Relaxed structures: HfZr2SnSe8

One point defect at a time was put into HfZr2SnSe8: Hf vacancy; Sn-on-Hf antisite. The perfect cell has 48 atoms. Its lattice was held, and the atoms relaxed.

A neutral Hf vacancy in HfZr2SnSe8 (P-3m1), 48-atom cell, relaxed in r2SCAN+D3(BJ) (doubtful: the cell, or its vacuum, may be too small for this result):
47
Lattice="3.7874 -6.5599 0 3.7874 6.5599 0 0 0 24.777" pbc="T T T"
Se 4.08 2.456 1.326
Se 4.251 -3.997 1.38
Se 2.729 -0.916 1.525
Se 4.932 -1.777 1.938
Se 1.597 0.882 4.716
Se 5.362 0.867 4.698
Se 3.475 4.138 4.711
Se 3.454 -2.428 4.784
Zr 5.373 -3.507 6.308
Zr 3.477 -0.224 6.296
Zr 7.268 -0.223 6.257
Zr 5.362 3.048 6.312
Se 3.478 -4.612 7.849
Se 1.575 -1.311 7.845
Se 5.387 -1.305 7.845
Se 3.478 1.959 7.868
Se 3.687 -2.247 10.834
Se 1.791 1.031 10.836
Se 5.581 1.032 10.836
Se 3.687 4.313 10.835
Sn 5.595 -3.33 12.419
Sn 3.702 -0.051 12.42
Sn 7.489 -0.051 12.422
Sn 5.596 3.23 12.419
Se 3.717 -4.413 13.998
Se 1.824 -1.134 13.998
Se 5.609 -1.134 13.998
Se 3.716 2.146 13.997
Se 3.913 -2.083 16.97
Se 2.018 1.198 16.969
Se 5.802 1.195 16.964
Se 3.907 4.475 16.966
Zr 2.02 -3.174 18.527
Zr 0.127 0.106 18.528
Zr 3.914 0.107 18.537
Zr 2.021 3.385 18.541
Se 3.91 -4.269 20.092
Se 2.018 -0.989 20.089
Se 5.816 -0.982 20.09
Se 3.923 2.297 20.091
Se 4.12 -1.923 23.03
Se 2.207 1.32 22.981
Se 4.157 4.812 23.304
Se 6.222 1.251 23.373
Hf 4.053 0.375 24.335
Hf 2.3 3.441 24.333
Hf 2.154 -3.069 24.525

A neutral Hf vacancy in HfZr2SnSe8 (P-3m1), 48-atom cell, relaxed in rVV10 (doubtful: the cell, or its vacuum, may be too small for this result):
47
Lattice="3.8413 -6.6534 0 3.8413 6.6534 0 0 0 24.6974" pbc="T T T"
Se 4.312 -4.066 1.376
Se 4.131 2.527 1.371
Se 2.801 -0.913 1.565
Se 5.079 -1.798 1.967
Se 5.422 0.864 4.632
Se 3.484 -2.474 4.743
Se 1.605 0.896 4.658
Se 3.512 4.187 4.655
Zr 7.353 -0.224 6.213
Zr 5.438 -3.575 6.278
Zr 3.525 -0.235 6.26
Zr 5.421 3.101 6.284
Se 3.513 -4.689 7.838
Se 1.58 -1.339 7.831
Se 5.45 -1.322 7.833
Se 3.511 1.979 7.859
Se 3.727 -2.286 10.738
Se 1.804 1.037 10.741
Se 5.649 1.038 10.742
Se 3.728 4.369 10.74
Sn 5.669 -3.381 12.373
Sn 3.748 -0.055 12.375
Sn 7.589 -0.055 12.381
Sn 5.669 3.272 12.374
Se 3.77 -4.473 14.005
Se 1.85 -1.15 14.005
Se 5.688 -1.152 14.005
Se 3.768 2.178 14.003
Se 3.97 -2.114 16.893
Se 2.049 1.219 16.89
Se 5.887 1.213 16.884
Se 3.964 4.539 16.889
Zr 2.053 -3.217 18.473
Zr 0.13 0.107 18.472
Zr 3.972 0.11 18.481
Zr 2.052 3.432 18.49
Se 3.966 -4.33 20.062
Se 2.049 -1.002 20.053
Se 5.903 -0.991 20.054
Se 3.982 2.329 20.057
Se 4.186 -1.931 22.937
Se 2.251 1.336 22.89
Se 4.233 4.889 23.194
Se 6.368 1.26 23.365
Hf 2.347 3.505 24.248
Hf 4.122 0.387 24.273
Hf 2.183 -3.091 24.476

A neutral Sn-on-Hf antisite in HfZr2SnSe8 (P-3m1), 48-atom cell, relaxed in r2SCAN+D3(BJ):
{"group": "P-3m1", "cell": {"a": 7.575, "c": 24.777}, "sites": [["Hf", "3e", 0, 0.5, 0], ["Se", "2d", "1/3", "2/3", 0.0625], ["Se", "2d", "1/3", "2/3", 0.3128], ["Se", "2d", "1/3", "2/3", 0.564], ["Se", "2d", "1/3", "2/3", 0.8137], ["Se", "6i", 0.1667, 0.3333, 0.6872], ["Se", "6i", 0.1667, 0.3333, 0.436], ["Se", "6i", 0.1667, 0.3334, 0.1864], ["Se", "6i", 0.1696, 0.3393, 0.937], ["Sn", "1a", 0, 0, 0], ["Sn", "1b", 0, 0, 0.5], ["Sn", "3f", 0, 0.5, 0.5], ["Zr", "2c", 0, 0, 0.2494], ["Zr", "6i", 0.0001, 0.5001, 0.2495]]}

A neutral Sn-on-Hf antisite in HfZr2SnSe8 (P-3m1), 48-atom cell, relaxed in rVV10:
{"group": "P-3m1", "cell": {"a": 7.683, "c": 24.697}, "sites": [["Hf", "3e", 0, 0.5, 0], ["Se", "2d", "1/3", "2/3", 0.0638], ["Se", "2d", "1/3", "2/3", 0.3141], ["Se", "2d", "1/3", "2/3", 0.5662], ["Se", "2d", "1/3", "2/3", 0.8147], ["Se", "6i", 0.1667, 0.3333, 0.686], ["Se", "6i", 0.1667, 0.3333, 0.4338], ["Se", "6i", 0.1667, 0.3335, 0.1853], ["Se", "6i", 0.1713, 0.3425, 0.9355], ["Sn", "1a", 0, 0, 0], ["Sn", "1b", 0, 0, 0.5], ["Sn", "3f", 0, 0.5, 0.5], ["Zr", "2c", 0, 0, 0.2494], ["Zr", "6i", 0.0002, 0.5001, 0.2495]]}
